Computed properties of Zn7HgSe6Te2 (Amm2)

Zn7HgSe6Te2 was modelled from Cd7HgSe6Te2 (Amm2; itself made from Cd4Se3Te by substitution) by replacing Cd by Zn.

We optimised the atoms and lattice with plane-wave PBEsol in our DFT code, keeping the symmetry. We then ran the hybrid HSE06@PBE (GPAW) and r2SCAN+D3(BJ) (our DFT code) on the result. For comparison we relaxed it with the machine-learned potential PET-OMAD-S.

Computing times, on virtual CPUs of a shared Intel Xeon (Granite Rapids) server
Method | k-points | One run
PBEsol (our DFT code) | 6×3×3 | 3.3 min on 2 CPUs
r2SCAN+D3(BJ) (our DFT code) | 6×3×3 | 3.4 min on 1 CPU
HSE06@PBE (GPAW) | 3×2×2 | not given
PET-OMAD-S | n/a | under 1 s on 1 CPU
One run is the wall time to compute the 16-atom cell from scratch, at fixed geometry with those k-points, plus any analysis of its bands, orbitals and charges, which differs between methods.

Spin-orbit coupling is left out of the properties listed below, though the crystal holds Hg and Te.

The crystal is orthorhombic (Amm2). Its primitive cell in extended XYZ format, in Å:
16
Lattice="4.1043 0 0 0 8.1978 5.8079 0 -8.1978 5.8079" pbc="T T T"
Se 2.052 6.103 4.497
Se 0 0 7.037
Se 2.052 1.999 4.289
Se 2.052 -1.999 4.289
Se 0 0 1.46
Se 2.052 -6.103 4.497
Zn 0 6.202 5.853
Zn 0 1.984 5.654
Zn 2.052 4.121 3.063
Zn 0 -1.984 5.654
Zn 2.052 0 2.839
Zn 0 -6.202 5.853
Zn 2.052 -4.121 3.063
Te 0 -4.026 7.288
Te 0 4.026 7.288
Hg 2.052 0 8.686

Hg has 4 Se at 2.63 to 2.65 Å.

Property | Method and value
Band gap (eV) | PBEsol gives 0.62, HSE06@PBE gives 1.62, r2SCAN+D3(BJ) gives 1.20
Formation energy (eV/atom) | PBEsol gives −0.530, PET-OMAD-S gives −0.534
Volume per atom (Å³) | PBEsol gives 24.43, PET-OMAD-S gives 24.45
Bulk modulus (GPa) | PET-OMAD-S gives 57

In PBEsol the gap is direct; the valence edge is mainly Te p and Se p; the conduction edge is mainly Zn s and Se s.

At 0 K, PET-OMAD-S finds no imaginary vibration in a supercell of 64 atoms.